Relaxed structures: HfZrTi2Si4

In HfZrTi2Si4, every Hf atom was replaced by Nb or Ta. Each began in the structure of HfZrTi2Si4, and the atoms and the lattice relaxed within its symmetry.

HfZrTi2Si4 (Pm), relaxed in PBEsol (GPAW):
{"group": "Pm", "cell": {"a": 5.122, "b": 3.694, "c": 6.711, "beta": 91.11}, "sites": [["Hf", "1b", 0.3703, 0.5, 0.3222], ["Si", "1a", 0.1379, 0, 0.5492], ["Si", "1a", 0.3495, 0, 0.0363], ["Si", "1b", 0.6502, 0.5, 0.9651], ["Si", "1b", 0.8623, 0.5, 0.4492], ["Ti", "1a", 0.8739, 0, 0.1766], ["Ti", "1b", 0.1262, 0.5, 0.8239], ["Zr", "1a", 0.6297, 0, 0.6774]]}

NbZrTi2Si4 (Pm), relaxed in PBEsol (GPAW):
{"group": "Pm", "cell": {"a": 5.072, "b": 3.676, "c": 6.606, "beta": 90.67}, "sites": [["Nb", "1b", 0.3726, 0.5, 0.3224], ["Si", "1a", 0.139, 0, 0.5433], ["Si", "1a", 0.3499, 0, 0.0433], ["Si", "1b", 0.6465, 0.5, 0.9679], ["Si", "1b", 0.8628, 0.5, 0.4454], ["Ti", "1a", 0.8732, 0, 0.1763], ["Ti", "1b", 0.1258, 0.5, 0.825], ["Zr", "1a", 0.6302, 0, 0.6765]]}

TaZrTi2Si4 (Pm), relaxed in PBEsol (GPAW):
{"group": "Pm", "cell": {"a": 5.063, "b": 3.681, "c": 6.592, "beta": 90.63}, "sites": [["Si", "1a", 0.1386, 0, 0.5438], ["Si", "1a", 0.3496, 0, 0.0428], ["Si", "1b", 0.6473, 0.5, 0.9675], ["Si", "1b", 0.8629, 0.5, 0.4456], ["Ta", "1b", 0.3728, 0.5, 0.3228], ["Ti", "1a", 0.8726, 0, 0.1772], ["Ti", "1b", 0.1268, 0.5, 0.8248], ["Zr", "1a", 0.6294, 0, 0.6756]]}
